Relaxed structures: Sc3Si2N3O4

Hydrostatic pressure was applied to Sc3Si2N3O4. The atoms and the lattice relaxed at each pressure.

Sc3Si2N3O4 (I-4m2), at 2.5 GPa, relaxed in r2SCAN (VASP):
{"group": "I-4m2", "cell": {"a": 3.485, "c": 18.532}, "sites": [["N", "2b", 0, 0, 0.5], ["N", "4f", 0, 0.5, 0.1026], ["O", "4e", 0, 0, 0.293], ["O", "4f", 0, 0.5, 0.6108], ["Sc", "2a", 0, 0, 0], ["Sc", "4e", 0, 0, 0.183], ["Si", "4e", 0, 0, 0.4042]]}

Sc3Si2N3O4 (I-4m2), at 2.5 GPa, relaxed in PBEsol (Quantum ESPRESSO):
{"group": "I-4m2", "cell": {"a": 3.491, "c": 18.319}, "sites": [["N", "2a", 0, 0, 0], ["N", "4f", 0, 0.5, 0.6028], ["O", "4e", 0, 0, 0.2071], ["O", "4f", 0, 0.5, 0.112], ["Sc", "2b", 0, 0, 0.5], ["Sc", "4e", 0, 0, 0.3171], ["Si", "4e", 0, 0, 0.0971]]}

Sc3Si2N3O4 (I-4m2), at 5 GPa, relaxed in r2SCAN (VASP):
{"group": "I-4m2", "cell": {"a": 3.475, "c": 18.466}, "sites": [["N", "2b", 0, 0, 0.5], ["N", "4f", 0, 0.5, 0.1026], ["O", "4e", 0, 0, 0.293], ["O", "4f", 0, 0.5, 0.6107], ["Sc", "2a", 0, 0, 0], ["Sc", "4e", 0, 0, 0.183], ["Si", "4e", 0, 0, 0.4041]]}

Sc3Si2N3O4 (I-4m2), at 5 GPa, relaxed in PBEsol (Quantum ESPRESSO):
{"group": "I-4m2", "cell": {"a": 3.479, "c": 18.26}, "sites": [["N", "2b", 0, 0, 0.5], ["N", "4f", 0, 0.5, 0.1028], ["O", "4e", 0, 0, 0.2929], ["O", "4f", 0, 0.5, 0.6119], ["Sc", "2a", 0, 0, 0], ["Sc", "4e", 0, 0, 0.1829], ["Si", "4e", 0, 0, 0.4029]]}

Sc3Si2N3O4 (I-4m2), at 7.5 GPa, relaxed in r2SCAN (VASP):
{"group": "I-4m2", "cell": {"a": 3.465, "c": 18.403}, "sites": [["N", "2b", 0, 0, 0.5], ["N", "4f", 0, 0.5, 0.1026], ["O", "4e", 0, 0, 0.2931], ["O", "4f", 0, 0.5, 0.6106], ["Sc", "2a", 0, 0, 0], ["Sc", "4e", 0, 0, 0.183], ["Si", "4e", 0, 0, 0.404]]}

Sc3Si2N3O4 (I-4m2), at 7.5 GPa, relaxed in PBEsol (Quantum ESPRESSO):
{"group": "I-4m2", "cell": {"a": 3.469, "c": 18.203}, "sites": [["N", "2b", 0, 0, 0.5], ["N", "4f", 0, 0.5, 0.1027], ["O", "4e", 0, 0, 0.293], ["O", "4f", 0, 0.5, 0.6118], ["Sc", "2a", 0, 0, 0], ["Sc", "4e", 0, 0, 0.1829], ["Si", "4e", 0, 0, 0.4028]]}

Sc3Si2N3O4 (I-4m2), at 10 GPa, relaxed in r2SCAN (VASP):
{"group": "I-4m2", "cell": {"a": 3.456, "c": 18.343}, "sites": [["N", "2b", 0, 0, 0.5], ["N", "4f", 0, 0.5, 0.1026], ["O", "4e", 0, 0, 0.2932], ["O", "4f", 0, 0.5, 0.6105], ["Sc", "2a", 0, 0, 0], ["Sc", "4e", 0, 0, 0.183], ["Si", "4e", 0, 0, 0.4039]]}

Sc3Si2N3O4 (I-4m2), at 10 GPa, relaxed in PBEsol (Quantum ESPRESSO):
{"group": "I-4m2", "cell": {"a": 3.458, "c": 18.148}, "sites": [["N", "2a", 0, 0, 0], ["N", "4f", 0, 0.5, 0.6027], ["O", "4e", 0, 0, 0.207], ["O", "4f", 0, 0.5, 0.1117], ["Sc", "2b", 0, 0, 0.5], ["Sc", "4e", 0, 0, 0.3172], ["Si", "4e", 0, 0, 0.0972]]}
